Relaxed structures: Hf3TiS6Se2

Sheets with different numbers of (100) layers were taken from layered Hf3TiS6Se2, stacked as in the bulk. Indices refer to the conventional cell of the ordered crystal (Cm). Each sheet stands free in vacuum, and its atoms and in-plane lattice relaxed.

Hf3TiS6Se2 (Cm), relaxed in HSE06+D3 (VASP):
{"group": "Cm", "cell": {"a": 13.65, "b": 3.597, "c": 12.439, "beta": 116.81}, "sites": [["Hf", "2a", 0.0021, 0.5, 0.2464], ["Hf", "2a", 0.4986, 0.5, 0.4968], ["Hf", "2a", 0.4987, 0, 0.7533], ["S", "2a", 0.1131, 0, 0.8984], ["S", "2a", 0.1133, 0.5, 0.1318], ["S", "2a", 0.119, 0, 0.3894], ["S", "2a", 0.3824, 0, 0.3555], ["S", "2a", 0.383, 0.5, 0.6086], ["S", "2a", 0.385, 0.5, 0.1048], ["Se", "2a", 0.1315, 0.5, 0.6499], ["Se", "2a", 0.3721, 0, 0.8621], ["Ti", "2a", 0.0011, 0, 0.0029]]}

Hf3TiS6Se2 (Cm), relaxed in rev-vdW-DF2 (Quantum ESPRESSO):
{"group": "Cm", "cell": {"a": 13.386, "b": 3.609, "c": 12.472, "beta": 117.64}, "sites": [["Hf", "2a", 0.0019, 0.5, 0.246], ["Hf", "2a", 0.4961, 0.5, 0.4952], ["Hf", "2a", 0.4988, 0, 0.7535], ["S", "2a", 0.1191, 0, 0.9009], ["S", "2a", 0.1196, 0.5, 0.1361], ["S", "2a", 0.1231, 0, 0.3927], ["S", "2a", 0.3756, 0, 0.3511], ["S", "2a", 0.3776, 0.5, 0.6065], ["S", "2a", 0.3806, 0.5, 0.1019], ["Se", "2a", 0.1352, 0.5, 0.6513], ["Se", "2a", 0.3686, 0, 0.8608], ["Ti", "2a", 0.0038, 0, 0.0041]]}

Hf3TiS6Se2 (Cm), relaxed in r2SCAN+D3(BJ) (VASP):
{"group": "Cm", "cell": {"a": 13.392, "b": 3.606, "c": 12.465, "beta": 117.58}, "sites": [["Hf", "2a", 0.0009, 0.5, 0.2467], ["Hf", "2a", 0.0033, 0, 0.5045], ["Hf", "2a", 0.4983, 0, 0.7538], ["S", "2a", 0.1181, 0, 0.8968], ["S", "2a", 0.1202, 0, 0.3927], ["S", "2a", 0.1222, 0.5, 0.6474], ["S", "2a", 0.3787, 0.5, 0.6085], ["S", "2a", 0.3821, 0, 0.8641], ["S", "2a", 0.3828, 0.5, 0.1003], ["Se", "2a", 0.1298, 0.5, 0.1392], ["Se", "2a", 0.3666, 0, 0.3498], ["Ti", "2a", 0.4971, 0.5, 0.9962]]}

A sheet of Hf3TiS6Se2 (Cm), 1 layer, relaxed in HSE06+D3 (VASP):
12
Lattice="3.6015 0 0 0 12.4543 0 0 0 16.1636" pbc="T T F"
Se 1.801 5.14 6.452
S 0 8.36 6.63
S 0 1.949 6.752
S 1.801 11.534 6.765
Hf 1.801 3.065 8.131
Hf 0 6.255 8.059
Hf 1.801 9.397 8.077
Ti 0 12.428 8.142
S 0 4.178 9.517
S 1.801 7.277 9.49
S 0 10.421 9.519
Se 1.801 0.949 9.713

A sheet of Hf3TiS6Se2 (Cm), 1 layer, relaxed in rev-vdW-DF2 (Quantum ESPRESSO):
12
Lattice="3.6183 0 0 0 12.4808 0 0 0 16.1636" pbc="T T F"
Se 1.809 5.149 6.434
S 0 8.379 6.621
S 0 1.957 6.733
S 1.809 11.559 6.756
Hf 1.809 3.068 8.13
Hf 0 6.268 8.059
Hf 1.809 9.419 8.085
Ti 0 12.457 8.132
S 0 4.183 9.53
S 1.809 7.289 9.505
S 0 10.445 9.535
Se 1.809 0.952 9.727

A sheet of Hf3TiS6Se2 (Cm), 1 layer, relaxed in r2SCAN+D3(BJ) (VASP):
12
Lattice="3.6151 0 0 0 12.4776 0 0 0 16.1636" pbc="T T F"
Se 1.808 5.153 6.452
S 0 8.377 6.636
S 0 1.96 6.749
S 1.808 11.545 6.766
Hf 1.808 3.073 8.125
Hf 0 6.268 8.057
Hf 1.808 9.412 8.084
Ti 0 12.452 8.143
S 0 4.185 9.51
S 1.808 7.285 9.488
S 0 10.432 9.523
Se 1.808 0.961 9.714
